Relaxed structures: Ba3Au9Sn2

One point defect at a time was put into Ba3Au9Sn2: Sn vacancy; Ba vacancy (18-fold site). The perfect cell has 28 atoms. Its lattice was held, and the atoms relaxed.

Ba3Au9Sn2 (C2/m), relaxed in r2SCAN:
{"group": "C2/m", "cell": {"a": 15.262, "b": 9.907, "c": 4.803, "beta": 108.34}, "sites": [["Au", "2b", 0, 0.5, 0], ["Au", "8j", 0.1368, 0.2877, 0.1366], ["Au", "8j", 0.1547, 0.1401, 0.6545], ["Ba", "2a", 0, 0, 0], ["Ba", "4i", 0.2135, 0.5, 0.7135], ["Sn", "4h", 0, 0.3166, 0.5]]}

Ba3Au9Sn2 (C2/m), relaxed in PBEsol:
{"group": "C2/m", "cell": {"a": 14.868, "b": 9.867, "c": 4.75, "beta": 108.63}, "sites": [["Au", "2b", 0, 0.5, 0], ["Au", "8j", 0.1366, 0.2878, 0.1363], ["Au", "8j", 0.159, 0.14, 0.6586], ["Ba", "2a", 0, 0, 0], ["Ba", "4i", 0.2109, 0.5, 0.7109], ["Sn", "4h", 0, 0.3115, 0.5]]}

A neutral Sn vacancy in Ba3Au9Sn2 (C2/m), 28-atom cell, relaxed in r2SCAN:
27
Lattice="-2.4014 4.9535 7.2432 -2.4014 -4.9535 7.2432 9.6057 0 0" pbc="T T T"
Au 2.393 1.388 2.211
Au 7.213 -1.366 2.298
Au 7.221 1.389 2.279
Au 2.381 -1.385 2.369
Ba 4.789 0.003 4.191
Ba 0.012 0.055 4.312
Au 2.395 2.112 5.175
Au 7.227 2.123 5.187
Au 7.206 -2.13 5.339
Au 2.395 -2.151 5.479
Sn 4.803 -1.95 7.243
Sn 0 -1.846 7.243
Au 6.96 0.112 7.224
Sn 4.803 1.932 7.243
Ba -2.338 4.809 7.248
Ba 2.338 4.809 7.238
Au 2.646 0.112 7.262
Au -2.395 -2.151 9.008
Au 2.4 -2.13 9.148
Au -2.395 2.112 9.311
Au 2.379 2.123 9.299
Ba -0.012 0.055 10.175
Ba 4.817 0.003 10.296
Au -2.381 -1.385 12.118
Au 2.393 -1.366 12.189
Au 2.385 1.389 12.208
Au -2.393 1.388 12.275

A neutral Sn vacancy in Ba3Au9Sn2 (C2/m), 28-atom cell, relaxed in PBEsol:
27
Lattice="-2.3751 4.9336 7.0444 -2.3751 -4.9336 7.0444 9.5004 0 0" pbc="T T T"
Au 2.368 1.37 2.22
Au 7.139 -1.362 2.316
Au 7.137 1.382 2.27
Au 2.353 -1.398 2.352
Ba 4.736 0.009 4.103
Ba 0.012 0.075 4.238
Au 2.379 2.106 5.08
Au 7.133 2.125 5.096
Au 7.132 -2.108 5.186
Au 2.367 -2.136 5.274
Sn 4.75 -1.975 7.044
Sn 0 -1.894 7.044
Au 6.912 0.081 7.035
Sn 4.75 1.963 7.044
Ba 2.318 4.82 7.033
Au 2.588 0.081 7.054
Ba -2.318 4.82 7.055
Au -2.367 -2.136 8.815
Au 2.369 -2.108 8.903
Au -2.379 2.106 9.009
Au 2.367 2.125 8.993
Ba -0.012 0.075 9.85
Ba 4.765 0.009 9.986
Au -2.353 -1.398 11.736
Au 2.361 -1.362 11.772
Au 2.363 1.382 11.819
Au -2.368 1.37 11.868

A neutral Ba vacancy (18-fold site) in Ba3Au9Sn2 (C2/m), 28-atom cell, relaxed in r2SCAN:
{"group": "C2/m", "cell": {"a": 15.262, "b": 9.907, "c": 9.606, "beta": 108.34}, "sites": [["Au", "2b", 0, 0.5, 0], ["Au", "2d", 0, 0.5, 0.5], ["Au", "8j", 0.1303, 0.2905, 0.5667], ["Au", "8j", 0.1332, 0.2785, 0.0661], ["Au", "8j", 0.1555, 0.1396, 0.3335], ["Au", "8j", 0.1604, 0.1396, 0.8248], ["Ba", "2c", 0, 0, 0.5], ["Ba", "4i", 0.2054, 0.5, 0.3534], ["Ba", "4i", 0.2177, 0.5, 0.8587], ["Sn", "8j", 0.0029, 0.3031, 0.7705]]}

A neutral Ba vacancy (18-fold site) in Ba3Au9Sn2 (C2/m), 28-atom cell, relaxed in PBEsol:
{"group": "C2/m", "cell": {"a": 14.868, "b": 9.867, "c": 9.5, "beta": 108.63}, "sites": [["Au", "2b", 0, 0.5, 0], ["Au", "2d", 0, 0.5, 0.5], ["Au", "8j", 0.1308, 0.2903, 0.5665], ["Au", "8j", 0.134, 0.2797, 0.0667], ["Au", "8j", 0.1624, 0.1402, 0.3366], ["Au", "8j", 0.1642, 0.14, 0.827], ["Ba", "2c", 0, 0, 0.5], ["Ba", "4i", 0.2033, 0.5, 0.351], ["Ba", "4i", 0.2146, 0.5, 0.8581], ["Sn", "8j", 0.0018, 0.2985, 0.7658]]}
